Relaxed structures: SnGe4SSe4

In SnGe4SSe4, every Sn atom was replaced by Mn, Cu or Pb. Each began in the structure of SnGe4SSe4, and the atoms and the lattice relaxed within its symmetry.

SnGe4SSe4 (R3m), relaxed in PBEsol:
{"group": "R3m", "cell": {"a": 3.941, "c": 49.632}, "sites": [["Ge", "3a", 0, 0, 0.1978], ["Ge", "3a", 0, 0, 0.3998], ["Ge", "3a", 0, 0, 0.5969], ["Ge", "3a", 0, 0, 0.7987], ["S", "3a", 0, 0, 0.2986], ["Se", "3a", 0, 0, 0.1036], ["Se", "3a", 0, 0, 0.5027], ["Se", "3a", 0, 0, 0.7047], ["Se", "3a", 0, 0, 0.9018], ["Sn", "3a", 0, 0, 0.9956]]}

SnGe4SSe4 (R3m), relaxed in r2SCAN (doubtful: it relaxed to a cell whose proportions differ from the given one's by over 8%):
{"group": "R3m", "cell": {"a": 3.934, "c": 54.267}, "sites": [["Ge", "3a", 0, 0, 0.2031], ["Ge", "3a", 0, 0, 0.4056], ["Ge", "3a", 0, 0, 0.6018], ["Ge", "3a", 0, 0, 0.8044], ["S", "3a", 0, 0, 0.6992], ["Se", "3a", 0, 0, 0.0968], ["Se", "3a", 0, 0, 0.2929], ["Se", "3a", 0, 0, 0.4956], ["Se", "3a", 0, 0, 0.8943], ["Sn", "3a", 0, 0, 0.0064]]}

MnGe4SSe4 (R3m), spin-polarized, not the ground state, unstable to distortion according to a learned potential, relaxed in HSE06:
{"group": "R3m", "cell": {"a": 3.92, "c": 50.001}, "sites": [["Ge", "3a", 0, 0, 0.1978], ["Ge", "3a", 0, 0, 0.3956], ["Ge", "3a", 0, 0, 0.5996], ["Ge", "3a", 0, 0, 0.7965], ["Mn", "3a", 0, 0, 0.9935], ["S", "3a", 0, 0, 0.3067], ["Se", "3a", 0, 0, 0.1019], ["Se", "3a", 0, 0, 0.5031], ["Se", "3a", 0, 0, 0.7005], ["Se", "3a", 0, 0, 0.9047]]}

PbGe4SSe4 (R3m), relaxed in r2SCAN:
{"group": "R3m", "cell": {"a": 3.971, "c": 53.333}, "sites": [["Ge", "3a", 0, 0, 0.2023], ["Ge", "3a", 0, 0, 0.4059], ["Ge", "3a", 0, 0, 0.6003], ["Ge", "3a", 0, 0, 0.8042], ["Pb", "3a", 0, 0, 0.0065], ["S", "3a", 0, 0, 0.7016], ["Se", "3a", 0, 0, 0.0976], ["Se", "3a", 0, 0, 0.2918], ["Se", "3a", 0, 0, 0.4958], ["Se", "3a", 0, 0, 0.8939]]}

PbGe4SSe4 (R3m), relaxed in HSE06:
{"group": "R3m", "cell": {"a": 3.975, "c": 52.625}, "sites": [["Ge", "3a", 0, 0, 0.1962], ["Ge", "3a", 0, 0, 0.4], ["Ge", "3a", 0, 0, 0.5944], ["Ge", "3a", 0, 0, 0.798], ["Pb", "3a", 0, 0, 0.9937], ["S", "3a", 0, 0, 0.2981], ["Se", "3a", 0, 0, 0.1058], ["Se", "3a", 0, 0, 0.5039], ["Se", "3a", 0, 0, 0.7079], ["Se", "3a", 0, 0, 0.9021]]}
